Crystal record: Cd3Mg5S7Se (P3m1)

Cd3Mg5S7Se was modelled from Cd3Zn5S7Se (P3m1; itself made from ZnS by substitution) by replacing Zn by Mg.

How was it computed?
We optimised the atoms and lattice with plane-wave r2SCAN in VASP, keeping the symmetry. We then ran G0W0@HSE06 (VASP) on the result.

Computing times, on virtual CPUs of a shared Intel Xeon server
Method | k-points | One run
r2SCAN (VASP) | 7×7×1 | not given
GLLB-SC (GPAW) | 7×7×1 | 2.3 min on 2 CPUs
HLE17 (VASP) | 7×7×1 | not given
M11 (VASP) | 4×4×1 | not given
HSE06 (VASP) | 4×4×1 | not given
G0W0@HSE06 (VASP) | 3×3×1 | not given
evGW@r2SCAN (VASP) | 3×3×1 | not given
One run is the wall time to compute the 16-atom cell from scratch, at fixed geometry with those k-points, plus any analysis of its bands, orbitals and charges, which differs between methods. Semilocal runs correct the energies, forces and stresses of HSE06 (VASP) for a coarse k-mesh, and a single run's time leaves them out.

The G0W0@HSE06 gap is rough, as its basis and k-mesh aren't fully converged. The formation energy's elemental references include the S8 molecule.

Where are the atoms?
Trigonal, P3m1 (No. 156), with a = 4.084 Å, c = 26.679 Å
S 1c (2/3, 1/3, 0.5876), 1b (1/3, 2/3, 0.9765), 1a (0, 0, 0.2166), 1a (0, 0, 0.8466), 1a (0, 0, 0.4678), 1b (1/3, 2/3, 0.7172), 1c (2/3, 1/3, 0.0962)
Mg 1a (0, 0, 0.1248), 1c (2/3, 1/3, 0.0043), 1b (1/3, 2/3, 0.2452), 1a (0, 0, 0.3760), 1c (2/3, 1/3, 0.4961)
Se 1b (1/3, 2/3, 0.3414)
Cd 1a (0, 0, 0.7513), 1b (1/3, 2/3, 0.8809), 1b (1/3, 2/3, 0.6219)

What does the calculation predict?
Band gap (eV): r2SCAN gives 2.15, G0W0@HSE06 gives 3.23
Formation energy (eV/atom): r2SCAN gives −1.303
Volume per atom (Å³): r2SCAN gives 24.09
Harmonic-mean electron mass (m_e): r2SCAN gives 0.296

In r2SCAN the gap is direct; the valence edge is mainly S p; the conduction edge is mainly Cd s and S s. evGW@r2SCAN tends to overestimate gaps. The self-consistent evGW@r2SCAN in the program VASP gives a band gap of 3.28 eV. M11 typically makes a semiconductor's gap 4.2 eV too wide. The hybrid M11 in the program VASP disagrees on the band gap, giving 7.41 eV. HLE17 in the program VASP disagrees on the harmonic-mean electron mass, giving 0.393 m_e.

What is known of its stability?
At 0 K, the machine-learned potential PET-MAD-S 1.6+D3(BJ) finds no imaginary vibration in a supercell of 64 atoms.